Relaxed structures: CdO

In CdO, a fraction x of the Cd atoms was replaced by Zn. Every composition used one cell of 8 atoms with 4 of these sites, and the atoms and the lattice relaxed.

CdO (F-43m), relaxed in WC (SIESTA):
{"group": "F-43m", "cell": {"a": 5.063}, "sites": [["Cd", "4a", 0, 0, 0], ["O", "4d", 0.25, 0.25, 0.75]]}

ZnCd3O4 (P-43m), relaxed in WC (SIESTA):
{"group": "P-43m", "cell": {"a": 4.932}, "sites": [["Cd", "3c", 0, 0.5, 0.5], ["O", "4e", 0.2321, 0.2321, 0.7679], ["Zn", "1a", 0, 0, 0]]}

ZnCdO2 (P-4m2), relaxed in PBE (Quantum ESPRESSO):
{"group": "P-4m2", "cell": {"a": 3.418, "c": 4.962}, "sites": [["Cd", "1c", 0.5, 0.5, 0.5], ["O", "2g", 0, 0.5, 0.2154], ["Zn", "1a", 0, 0, 0]]}

ZnCdO2 (P-4m2), relaxed in WC (SIESTA):
{"group": "P-4m2", "cell": {"a": 3.373, "c": 4.865}, "sites": [["Cd", "1c", 0.5, 0.5, 0.5], ["O", "2g", 0, 0.5, 0.2151], ["Zn", "1a", 0, 0, 0]]}

Zn3CdO4 (P-43m), relaxed in PBE (Quantum ESPRESSO):
{"group": "P-43m", "cell": {"a": 4.747}, "sites": [["Cd", "1b", 0.5, 0.5, 0.5], ["O", "4e", 0.2329, 0.2329, 0.2329], ["Zn", "3d", 0, 0, 0.5]]}

Zn3CdO4 (P-43m), relaxed in WC (SIESTA):
{"group": "P-43m", "cell": {"a": 4.678}, "sites": [["Cd", "1b", 0.5, 0.5, 0.5], ["O", "4e", 0.2328, 0.2328, 0.2328], ["Zn", "3d", 0, 0, 0.5]]}
